Relaxed structures: MnSnO3

In MnSnO3, every Mn atom was replaced by Co, Zn or Cd. Each began in the structure of MnSnO3, and the atoms and the lattice relaxed within its symmetry.

CoSnO3 (R-3), spin-polarized, not the ground state, relaxed in PBEsol (VASP):
{"group": "R-3", "cell": {"a": 5.291, "c": 13.886}, "sites": [["Co", "6c", 0, 0, 0.358], ["O", "18f", 0.0006, 0.3004, 0.2503], ["Sn", "6c", 0, 0, 0.1453]]}

CdSnO3 (R-3), held on the lattice of MnSnO3, relaxed in PBEsol (VASP):
{"group": "R-3", "cell": {"a": 5.36, "c": 14.402}, "sites": [["Cd", "6c", 0, 0, 0.3688], ["O", "18f", 0.0223, 0.6343, 0.4203], ["Sn", "6c", 0, 0, 0.1524]]}
